Orthorhombic Pt6Zn3Al2Ga from first principles

This crystal was modelled from Ir2ZnAl (P4/mmm) by replacing 33.3% of the Al by Ga in an ordered pattern, then replacing Ir by Pt.

Our DFT code relaxed the cell in r2SCAN, with our DFT code's soft PAW datasets, plane waves to 500 eV, Gaussian smearing of 0.1 eV. A copy was also relaxed with the hybrid HSE06 (our DFT code) and PBEsol (our DFT code).

Computing times, on virtual CPUs of a shared AMD EPYC server
Method | k-points | One run
r2SCAN (our DFT code) | 8×6×8 | 3.2 min on 1 CPU
r2SCAN (VASP) | 8×6×8 | not given
PBEsol (our DFT code) | 8×6×8 | 96 s on 1 CPU
r2SCAN (our DFT code, second run) | 8×6×8 | 2.1 min on 1 CPU
HSE12 (our DFT code) | 8×6×8 | 96 s on 12 CPUs
HSE06 (our DFT code) | 8×6×8 | 58 s on 12 CPUs
One run is the wall time to compute the 12-atom cell from scratch, at fixed geometry with those k-points, plus any analysis of its bands, orbitals and charges, which differs between methods.

The cell's proportions changed by 26% as it relaxed. HSE06 tends to make a metal's bands too wide and its moments too large, so a GGA is often nearer to measurement. The density of states is a broadened average over interpolated bands, and can be 20% or more from the value at the Fermi level itself.

Property | Method and value
Formation energy (eV/atom) | r2SCAN gives −0.772, HSE06 gives −0.894, PBEsol gives −0.724
Volume per atom (Å³) | r2SCAN gives 14.31, HSE06 gives 14.37, PBEsol gives 14.16
Bulk modulus (GPa) | PBEsol gives 201
Density of states within 0.4 eV of E_F (states/eV per atom) | r2SCAN gives 0.25, HSE06 gives 0.20, PBEsol gives 0.26
Shear modulus (GPa) | PBEsol gives 74
Debye temperature from elasticity (K) | PBEsol gives 311

It has no band gap in r2SCAN. It has none in HSE12 or HSE06 either.

At 0 K, PBEsol finds no imaginary vibration at the zone centre.

The crystal is orthorhombic (Cmmm). Its primitive cell in fractional coordinates:
a, b, c = 4.013, 7.125, 6.334 Å; α, β, γ = 90°, 108.47°, 90°
Ga 0.5 0.5 0
Al 0.834 0.5 0.6679
Al 0.166 0.5 0.3321
Zn 0.5 0 0
Zn 0.8318 0 0.6636
Zn 0.1682 0 0.3364
Pt 0 0.7445 0
Pt 0.3328 0.7375 0.6656
Pt 0.6672 0.7375 0.3344
Pt 0 0.2555 0
Pt 0.3328 0.2625 0.6656
Pt 0.6672 0.2625 0.3344